Relaxed structures: BaSO4

Films of BaSO4 with (001) faces were cut to different thicknesses. Each has the bulk's composition, and bare surfaces. The in-plane lattice was held at the bulk's, and all atoms relaxed.

The (001) surface of BaSO4 (Pnma), 3.6 Å film, relaxed in r2SCAN+D3(BJ):
12
Lattice="8.8702 0 0 0 5.419 0 0 0 15.8808" pbc="T T F"
O 3.774 1.355 6.766
O 6.241 1.355 6.766
O 0.572 0.125 7.45
O 0.572 2.585 7.45
S 5.007 1.355 7.573
Ba 2.79 4.064 7.94
Ba 7.225 4.064 7.94
S 0.572 1.355 8.308
O 5.007 0.125 8.431
O 5.007 2.585 8.431
O 1.805 1.355 9.115
O 8.209 1.355 9.115

The (001) surface of BaSO4 (Pnma), 7.1 Å film, relaxed in r2SCAN+D3(BJ):
24
Lattice="8.8702 0 0 0 5.419 0 0 0 19.4474" pbc="T T F"
O 6.197 1.355 6.571
O 3.75 1.355 6.881
O 0.693 0.132 7.457
S 5.06 1.355 7.512
O 0.693 2.577 7.457
Ba 7.3 4.064 7.523
S 0.591 1.355 8.285
O 5.19 0.146 8.405
O 5.19 2.563 8.405
Ba 2.806 4.064 8.582
O 8.16 1.355 8.994
O 1.724 1.355 9.255
O 7.147 4.064 10.192
O 0.71 4.064 10.453
Ba 6.064 1.355 10.865
O 3.68 2.856 11.042
O 3.68 5.273 11.042
S 8.279 4.064 11.163
Ba 1.57 1.355 11.925
S 3.81 4.064 11.935
O 8.177 2.842 11.99
O 8.177 5.287 11.99
O 5.12 4.064 12.566
O 2.673 4.064 12.876

The (001) surface of BaSO4 (Pnma), 10.7 Å film, relaxed in r2SCAN+D3(BJ):
36
Lattice="8.8702 0 0 0 5.419 0 0 0 23.014" pbc="T T F"
O 6.155 1.355 6.543
O 3.71 1.355 6.881
O 0.667 0.133 7.497
S 5.029 1.355 7.498
O 0.667 2.577 7.497
Ba 7.271 4.064 7.469
S 0.559 1.355 8.332
O 5.167 0.144 8.384
O 5.167 2.566 8.384
Ba 2.773 4.064 8.562
O 8.111 1.355 9.007
O 1.673 1.355 9.315
O 7.18 4.064 10.136
O 0.734 4.064 10.482
Ba 6.052 1.355 10.867
O 3.705 2.862 11.026
O 3.705 5.266 11.026
S 8.286 4.064 11.124
S 3.851 4.064 11.89
O 8.14 2.862 11.988
O 8.14 5.266 11.988
Ba 1.617 1.355 12.147
O 5.169 4.064 12.532
O 2.745 4.064 12.878
O 6.108 1.355 13.699
O 3.676 1.355 14.007
Ba 7.208 4.064 14.452
O 0.732 0.144 14.63
O 0.732 2.566 14.63
S 4.994 1.355 14.682
O 5.102 0.133 15.517
S 0.594 1.355 15.516
O 5.102 2.577 15.517
Ba 2.836 4.064 15.545
O 8.146 1.355 16.133
O 1.72 1.355 16.471
